Computed properties of Be2SnSiN4 (Aem2)

Be2SnSiN4 was built from Be2SnSiN4 (I-4; itself made from MgSiN2 by substitution) by rearranging the Be and Si atoms into a pattern of space group Aem2.

How was it computed?
We optimised the atoms and lattice with plane-wave LDA in GPAW, keeping the symmetry. We then ran the hybrid HSE06@PBE (GPAW) on the result. For comparison we relaxed it with the machine-learned potential SevenNet-0+D3(BJ).

Computing times, on virtual CPUs of a shared server
Method | k-points | One run
LDA (GPAW) | 6×6×5 | 3.7 min on 4 CPUs
r2SCAN (VASP) | 6×6×5 | not given
HSE06@PBE (GPAW) | 3×3×3 | 2.8 min on 4 CPUs
SevenNet-0+D3(BJ) | n/a | under 1 s on 1 CPU
One run is the wall time to compute the 16-atom cell from scratch, at fixed geometry with those k-points, plus any analysis of its bands, orbitals and charges, which differs between methods.

What does the calculation predict?
Band gap (eV): LDA gives 2.66, HSE06@PBE gives 4.03
Formation energy (eV/atom): LDA gives −0.979, SevenNet-0+D3(BJ) gives −0.843
Volume per atom (Å³): LDA gives 9.40, SevenNet-0+D3(BJ) gives 9.54
Bulk modulus (GPa): SevenNet-0+D3(BJ) gives 190

In LDA the gap is indirect; the valence edge is mainly N p; the conduction edge is mainly N s, Sn s and N p.

What is known of its stability?
At 0 K, SevenNet-0+D3(BJ) finds no imaginary vibration in a supercell of 64 atoms. In LDA another ordering, of space group I-42m, lies 68 meV/atom lower.

Where are the atoms?
The crystal is orthorhombic (Aem2). Its primitive cell in extended XYZ format, in Å:
16
Lattice="-2.102 -2.102 4.2215 2.102 2.102 4.2215 -4.2363 4.2363 0" pbc="T T T"
Be 0 0 8.381
Be -4.224 2.122 2.112
Be -0.012 2.114 2.112
Be 0 0 4.159
Si -2.118 2.118 4.266
Si -2.118 2.118 0.045
N -3.228 1.126 3.265
N 0.879 1.223 3.268
N -3.04 3.265 5.187
N -0.972 1.196 0.966
N -5.115 3.013 3.268
N -1.008 3.11 3.265
N -3.265 3.04 0.966
N -1.196 0.972 5.187
Sn -4.344 2.242 6.327
Sn 0.108 1.994 6.327